Computed properties of ScPtCu4 (F-43m)

ScPtCu4 was built from LuPtCu4 (F-43m; itself made from ErPdCu4 by substitution) by replacing Lu by Sc.

Structure relaxed by LDA in the program VASP. Relaxed separately: the machine-learned potential PET-OMat-S.

Computing times, on virtual CPUs of a shared server
Method | k-points | One run
LDA (VASP) | 10×10×10 | 49 s on 4 CPUs
PET-OMat-S | n/a | under 1 s on 1 CPU
One run is the wall time to compute the 6-atom cell from scratch, at fixed geometry with those k-points, plus any analysis of its bands, orbitals and charges, which differs between methods.

The density of states is a broadened average over interpolated bands, and can be 20% or more from the value at the Fermi level itself.

{"space_group": "F-43m (No. 216)", "abc_angstrom": [6.739, 6.739, 6.739], "angles": [90, 90, 90], "sites": [["Cu", "16e", 0.1246, 0.1246, 0.3754], ["Sc", "4a", 0, 0, 0], ["Pt", "4d", 0.25, 0.25, 0.75]]}

Property | Method and value
Formation energy (eV/atom) | LDA gives −0.417, PET-OMat-S gives −0.389
Volume per atom (Å³) | LDA gives 12.75, PET-OMat-S gives 13.68
Bulk modulus (GPa) | PET-OMat-S gives 141
Density of states at E_F (states/eV per atom) | LDA gives 0.67

It has no band gap in LDA, and the states at the Fermi level are mainly Cu d and Sc d.

At 0 K, PET-OMat-S finds no imaginary vibration in a supercell of 48 atoms.